Relaxed structures: InS

Films of InS with (010) faces were cut to different thicknesses. Each has the bulk's composition, and bare surfaces. The in-plane lattice was held at the bulk's, and all atoms relaxed.

The (010) surface of InS (Pnnm), 5.3 Å film, relaxed in PBEsol (GPAW):
4
Lattice="4.3692 0 0 0 3.9416 0 0 0 15.7736" pbc="T T F"
S 2.281 1.971 6.463
In 0.383 0 6.692
In 2.568 1.971 9.081
S 0.096 0 9.31

The (010) surface of InS (Pnnm), 10.7 Å film, relaxed in PBEsol (GPAW):
8
Lattice="4.3692 0 0 0 3.9416 0 0 0 21.1109" pbc="T T F"
In 0.36 0 6.566
S 2.234 1.971 6.638
S 4.367 0 9.068
In 2.685 1.971 9.222
In 1.685 1.971 11.889
S 0.003 0 12.043
In 4.009 0 14.545
S 2.135 1.971 14.473

The (010) surface of InS (Pnnm), 16.0 Å film, relaxed in PBEsol (GPAW):
12
Lattice="4.3692 0 0 0 3.9416 0 0 0 26.4482" pbc="T T F"
In 0.371 0 6.583
S 2.243 1.971 6.636
S 4.366 0 9.08
In 2.705 1.971 9.211
In 1.675 1.971 11.82
S 0.043 0 12.165
S 2.227 1.971 14.284
In 3.86 0 14.628
In 0.52 0 17.238
S 2.181 1.971 17.368
S 0.058 0 19.813
In 2.556 1.971 19.865

The (010) surface of InS (Pnnm), 21.3 Å film, relaxed in PBEsol (GPAW):
16
Lattice="4.3692 0 0 0 3.9416 0 0 0 31.7855" pbc="T T F"
In 0.373 0 6.582
S 2.245 1.971 6.636
S 4.369 0 9.079
In 2.708 1.971 9.211
In 1.673 1.971 11.817
S 0.043 0 12.154
S 2.231 1.971 14.276
In 3.852 0 14.609
In 0.517 0 17.176
S 2.138 1.971 17.509
S 4.326 0 19.632
In 2.696 1.971 19.968
In 1.661 1.971 22.575
S 0.001 0 22.706
S 2.125 1.971 25.149
In 3.996 0 25.203
